Relaxed structures: HfSnS4

Hydrostatic pressure was applied to HfSnS4. The atoms and the lattice relaxed at each pressure.

HfSnS4 (Cmmm), at 0.5 GPa, relaxed in PBE (VASP):
{"group": "Cmmm", "cell": {"a": 8.538, "b": 8.684, "c": 3.758}, "sites": [["Hf", "2a", 0, 0, 0], ["S", "4g", 0.1982, 0.5, 0], ["S", "4j", 0, 0.1916, 0.5], ["Sn", "2c", 0, 0.5, 0.5]]}

HfSnS4 (Cmmm), at 1 GPa, relaxed in PBE (VASP):
{"group": "Cmmm", "cell": {"a": 8.519, "b": 8.658, "c": 3.753}, "sites": [["Hf", "2a", 0, 0, 0], ["S", "4g", 0.1983, 0.5, 0], ["S", "4j", 0, 0.192, 0.5], ["Sn", "2c", 0, 0.5, 0.5]]}

HfSnS4 (Cmmm), at 1.5 GPa, relaxed in PBE (VASP):
{"group": "Cmmm", "cell": {"a": 8.5, "b": 8.633, "c": 3.748}, "sites": [["Hf", "2a", 0, 0, 0], ["S", "4g", 0.1985, 0.5, 0], ["S", "4j", 0, 0.1924, 0.5], ["Sn", "2c", 0, 0.5, 0.5]]}
